Relaxed structures: YRh2NiB

In YRh2NiB, one B atom in 6 was replaced by C, O or Ga. All runs used one cell of 30 atoms, in which the atoms and the lattice relaxed.

YRh2NiB (P2/m), relaxed in r2SCAN:
{"group": "P2/m", "cell": {"a": 3.973, "b": 4.18, "c": 4.179, "beta": 90.04}, "sites": [["B", "1h", 0.5, 0.5, 0.5], ["Ni", "1f", 0, 0.5, 0.5], ["Rh", "1e", 0.5, 0.5, 0], ["Rh", "1g", 0.5, 0, 0.5], ["Y", "1a", 0, 0, 0]]}

YRh2NiB (P2/m), relaxed in HSE06:
{"group": "P2/m", "cell": {"a": 3.976, "b": 4.159, "c": 4.157, "beta": 90.06}, "sites": [["B", "1h", 0.5, 0.5, 0.5], ["Ni", "1f", 0, 0.5, 0.5], ["Rh", "1e", 0.5, 0.5, 0], ["Rh", "1g", 0.5, 0, 0.5], ["Y", "1a", 0, 0, 0]]}

YRh2NiB (P2/m), relaxed in HSE12:
{"group": "P2/m", "cell": {"a": 3.97, "b": 4.151, "c": 4.15, "beta": 90.06}, "sites": [["B", "1h", 0.5, 0.5, 0.5], ["Ni", "1f", 0, 0.5, 0.5], ["Rh", "1e", 0.5, 0.5, 0], ["Rh", "1g", 0.5, 0, 0.5], ["Y", "1a", 0, 0, 0]]}

C substituting for B in YRh2NiB (P2/m), 1 in 6, relaxed in r2SCAN:
{"group": "C2/m", "cell": {"a": 11.527, "b": 8.356, "c": 8.97, "beta": 105.77}, "sites": [["B", "2a", 0, 0, 0], ["B", "4i", 0.1652, 0.5, 0.6696], ["B", "4i", 0.1676, 0, 0.6667], ["C", "2b", 0, 0.5, 0], ["Ni", "4i", 0.0799, 0.5, 0.8397], ["Ni", "4i", 0.0839, 0, 0.8338], ["Ni", "4i", 0.2485, 0.5, 0.5002], ["Rh", "2c", 0, 0, 0.5], ["Rh", "2d", 0, 0.5, 0.5], ["Rh", "4g", 0, 0.2523, 0], ["Rh", "4i", 0.1645, 0.5, 0.1653], ["Rh", "4i", 0.1668, 0, 0.1664], ["Rh", "8j", 0.1668, 0.2502, 0.6678], ["Y", "4e", 0.25, 0.25, 0], ["Y", "8j", 0.0841, 0.2481, 0.3355]]}

C substituting for B in YRh2NiB (P2/m), 1 in 6, relaxed in PBEsol:
{"group": "C2/m", "cell": {"a": 11.465, "b": 8.298, "c": 8.929, "beta": 105.93}, "sites": [["B", "2a", 0, 0, 0], ["B", "4i", 0.1653, 0.5, 0.6695], ["B", "4i", 0.1677, 0, 0.6668], ["C", "2b", 0, 0.5, 0], ["Ni", "4i", 0.0802, 0.5, 0.8391], ["Ni", "4i", 0.0839, 0, 0.8338], ["Ni", "4i", 0.2486, 0.5, 0.5002], ["Rh", "2c", 0, 0, 0.5], ["Rh", "2d", 0, 0.5, 0.5], ["Rh", "4g", 0, 0.2529, 0], ["Rh", "4i", 0.1641, 0.5, 0.1649], ["Rh", "4i", 0.1667, 0, 0.1663], ["Rh", "8j", 0.1669, 0.2501, 0.6679], ["Y", "4e", 0.25, 0.25, 0], ["Y", "8j", 0.084, 0.2481, 0.3354]]}

C substituting for B in YRh2NiB (P2/m), 1 in 6, relaxed in HSE06:
{"group": "C2/m", "cell": {"a": 11.5, "b": 8.306, "c": 8.974, "beta": 106.2}, "sites": [["B", "2a", 0, 0, 0], ["B", "4i", 0.1654, 0.5, 0.6693], ["B", "4i", 0.1675, 0, 0.6671], ["C", "2b", 0, 0.5, 0], ["Ni", "4i", 0.08, 0.5, 0.8401], ["Ni", "4i", 0.0841, 0, 0.8341], ["Ni", "4i", 0.2487, 0.5, 0.4999], ["Rh", "2c", 0, 0, 0.5], ["Rh", "2d", 0, 0.5, 0.5], ["Rh", "4g", 0, 0.2528, 0], ["Rh", "4i", 0.1641, 0.5, 0.1652], ["Rh", "4i", 0.1667, 0, 0.1666], ["Rh", "8j", 0.167, 0.2502, 0.6679], ["Y", "4e", 0.25, 0.25, 0], ["Y", "8j", 0.0839, 0.2481, 0.3355]]}

C substituting for B in YRh2NiB (P2/m), 1 in 6, relaxed in HSE12:
{"group": "C2/m", "cell": {"a": 11.48, "b": 8.29, "c": 8.963, "beta": 106.24}, "sites": [["B", "2a", 0, 0, 0], ["B", "4i", 0.1654, 0.5, 0.6692], ["B", "4i", 0.1675, 0, 0.6671], ["C", "2b", 0, 0.5, 0], ["Ni", "4i", 0.0799, 0.5, 0.8404], ["Ni", "4i", 0.0841, 0, 0.8342], ["Ni", "4i", 0.2487, 0.5, 0.4999], ["Rh", "2c", 0, 0, 0.5], ["Rh", "2d", 0, 0.5, 0.5], ["Rh", "4g", 0, 0.2527, 0], ["Rh", "4i", 0.1641, 0.5, 0.1653], ["Rh", "4i", 0.1667, 0, 0.1667], ["Rh", "8j", 0.1671, 0.2502, 0.6679], ["Y", "4e", 0.25, 0.25, 0], ["Y", "8j", 0.0839, 0.2481, 0.3355]]}

O substituting for B in YRh2NiB (P2/m), 1 in 6, relaxed in r2SCAN:
{"group": "C2/m", "cell": {"a": 11.549, "b": 8.396, "c": 8.97, "beta": 105.4}, "sites": [["B", "2a", 0, 0, 0], ["B", "4i", 0.1628, 0.5, 0.6731], ["B", "4i", 0.168, 0, 0.6646], ["Ni", "4i", 0.073, 0.5, 0.8313], ["Ni", "4i", 0.0834, 0, 0.8312], ["Ni", "4i", 0.2463, 0.5, 0.5021], ["O", "2b", 0, 0.5, 0], ["Rh", "2c", 0, 0, 0.5], ["Rh", "2d", 0, 0.5, 0.5], ["Rh", "4g", 0, 0.241, 0], ["Rh", "4i", 0.1696, 0, 0.168], ["Rh", "4i", 0.171, 0.5, 0.1752], ["Rh", "8j", 0.1649, 0.2507, 0.6675], ["Y", "4e", 0.25, 0.25, 0], ["Y", "8j", 0.0863, 0.2456, 0.3374]]}

O substituting for B in YRh2NiB (P2/m), 1 in 6, relaxed in PBEsol:
{"group": "C2/m", "cell": {"a": 11.486, "b": 8.332, "c": 8.931, "beta": 105.62}, "sites": [["B", "2a", 0, 0, 0], ["B", "4i", 0.1632, 0.5, 0.6724], ["B", "4i", 0.1681, 0, 0.665], ["Ni", "4i", 0.0763, 0.5, 0.8332], ["Ni", "4i", 0.0835, 0, 0.8315], ["Ni", "4i", 0.2467, 0.5, 0.5019], ["O", "2b", 0, 0.5, 0], ["Rh", "2c", 0, 0, 0.5], ["Rh", "2d", 0, 0.5, 0.5], ["Rh", "4g", 0, 0.2428, 0], ["Rh", "4i", 0.1689, 0, 0.1676], ["Rh", "4i", 0.1703, 0.5, 0.173], ["Rh", "8j", 0.1654, 0.2506, 0.6674], ["Y", "4e", 0.25, 0.25, 0], ["Y", "8j", 0.0857, 0.2462, 0.3369]]}

O substituting for B in YRh2NiB (P2/m), 1 in 6, relaxed in HSE06:
{"group": "C2/m", "cell": {"a": 11.523, "b": 8.349, "c": 8.982, "beta": 105.96}, "sites": [["B", "2a", 0, 0, 0], ["B", "4i", 0.1623, 0.5, 0.6729], ["B", "4i", 0.1678, 0, 0.6651], ["Ni", "4i", 0.0713, 0.5, 0.8325], ["Ni", "4i", 0.084, 0, 0.8317], ["Ni", "4i", 0.2465, 0.5, 0.5018], ["O", "2b", 0, 0.5, 0], ["Rh", "2c", 0, 0, 0.5], ["Rh", "2d", 0, 0.5, 0.5], ["Rh", "4g", 0, 0.2397, 0], ["Rh", "4i", 0.1702, 0, 0.1685], ["Rh", "4i", 0.1707, 0.5, 0.1767], ["Rh", "8j", 0.1656, 0.2509, 0.6673], ["Y", "4e", 0.25, 0.25, 0], ["Y", "8j", 0.0858, 0.2454, 0.3373]]}

O substituting for B in YRh2NiB (P2/m), 1 in 6, relaxed in HSE12:
{"group": "C2/m", "cell": {"a": 11.512, "b": 8.335, "c": 8.975, "beta": 106.06}, "sites": [["B", "2a", 0, 0, 0], ["B", "4i", 0.1623, 0.5, 0.6724], ["B", "4i", 0.1674, 0, 0.6652], ["Ni", "4i", 0.07, 0.5, 0.8341], ["Ni", "4i", 0.0841, 0, 0.8317], ["Ni", "4i", 0.2466, 0.5, 0.5014], ["O", "2b", 0, 0.5, 0], ["Rh", "2c", 0, 0, 0.5], ["Rh", "2d", 0, 0.5, 0.5], ["Rh", "4g", 0, 0.239, 0], ["Rh", "4i", 0.1705, 0, 0.1688], ["Rh", "4i", 0.1711, 0.5, 0.1774], ["Rh", "8j", 0.1655, 0.2513, 0.6673], ["Y", "4e", 0.25, 0.25, 0], ["Y", "8j", 0.0859, 0.2454, 0.3373]]}

Ga substituting for B in YRh2NiB (P2/m), 1 in 6, relaxed in r2SCAN:
{"group": "C2/m", "cell": {"a": 11.699, "b": 8.494, "c": 9.079, "beta": 105.69}, "sites": [["B", "2a", 0, 0, 0], ["B", "4i", 0.1575, 0, 0.6631], ["B", "4i", 0.1718, 0.5, 0.6537], ["Ga", "2b", 0, 0.5, 0], ["Ni", "4i", 0.0811, 0, 0.8318], ["Ni", "4i", 0.0943, 0.5, 0.8142], ["Ni", "4i", 0.2448, 0, 0.5025], ["Rh", "2c", 0, 0, 0.5], ["Rh", "2d", 0, 0.5, 0.5], ["Rh", "4g", 0, 0.2294, 0], ["Rh", "4i", 0.1678, 0, 0.1709], ["Rh", "4i", 0.1842, 0.5, 0.1818], ["Rh", "8j", 0.1651, 0.251, 0.6637], ["Y", "4e", 0.25, 0.25, 0], ["Y", "8j", 0.0836, 0.2524, 0.3328]]}

Ga substituting for B in YRh2NiB (P2/m), 1 in 6, relaxed in PBEsol:
{"group": "C2/m", "cell": {"a": 11.638, "b": 8.44, "c": 9.035, "beta": 105.8}, "sites": [["B", "2a", 0, 0, 0], ["B", "4i", 0.1575, 0, 0.6631], ["B", "4i", 0.1718, 0.5, 0.6538], ["Ga", "2b", 0, 0.5, 0], ["Ni", "4i", 0.081, 0, 0.8318], ["Ni", "4i", 0.0943, 0.5, 0.8146], ["Ni", "4i", 0.2447, 0, 0.5026], ["Rh", "2c", 0, 0, 0.5], ["Rh", "2d", 0, 0.5, 0.5], ["Rh", "4g", 0, 0.2295, 0], ["Rh", "4i", 0.1677, 0, 0.1708], ["Rh", "4i", 0.1843, 0.5, 0.1816], ["Rh", "8j", 0.1651, 0.251, 0.6638], ["Y", "4e", 0.25, 0.25, 0], ["Y", "8j", 0.0837, 0.2524, 0.3328]]}

Ga substituting for B in YRh2NiB (P2/m), 1 in 6, relaxed in HSE06:
{"group": "C2/m", "cell": {"a": 11.672, "b": 8.458, "c": 9.07, "beta": 105.91}, "sites": [["B", "2a", 0, 0, 0], ["B", "4i", 0.158, 0, 0.6625], ["B", "4i", 0.1713, 0.5, 0.6548], ["Ga", "2b", 0, 0.5, 0], ["Ni", "4i", 0.0812, 0, 0.8311], ["Ni", "4i", 0.0938, 0.5, 0.8144], ["Ni", "4i", 0.2455, 0, 0.5015], ["Rh", "2c", 0, 0, 0.5], ["Rh", "2d", 0, 0.5, 0.5], ["Rh", "4g", 0, 0.2289, 0], ["Rh", "4i", 0.1679, 0, 0.1711], ["Rh", "4i", 0.1842, 0.5, 0.1823], ["Rh", "8j", 0.1649, 0.2509, 0.6634], ["Y", "4e", 0.25, 0.25, 0], ["Y", "8j", 0.0838, 0.252, 0.3331]]}

Ga substituting for B in YRh2NiB (P2/m), 1 in 6, relaxed in HSE12:
{"group": "C2/m", "cell": {"a": 11.651, "b": 8.444, "c": 9.053, "beta": 105.91}, "sites": [["B", "2a", 0, 0, 0], ["B", "4i", 0.1582, 0, 0.6625], ["B", "4i", 0.1712, 0.5, 0.6551], ["Ga", "2b", 0, 0.5, 0], ["Ni", "4i", 0.0812, 0, 0.8311], ["Ni", "4i", 0.0937, 0.5, 0.8146], ["Ni", "4i", 0.2456, 0, 0.5013], ["Rh", "2c", 0, 0, 0.5], ["Rh", "2d", 0, 0.5, 0.5], ["Rh", "4g", 0, 0.229, 0], ["Rh", "4i", 0.1679, 0, 0.171], ["Rh", "4i", 0.184, 0.5, 0.1823], ["Rh", "8j", 0.1649, 0.2509, 0.6634], ["Y", "4e", 0.25, 0.25, 0], ["Y", "8j", 0.0838, 0.252, 0.3332]]}
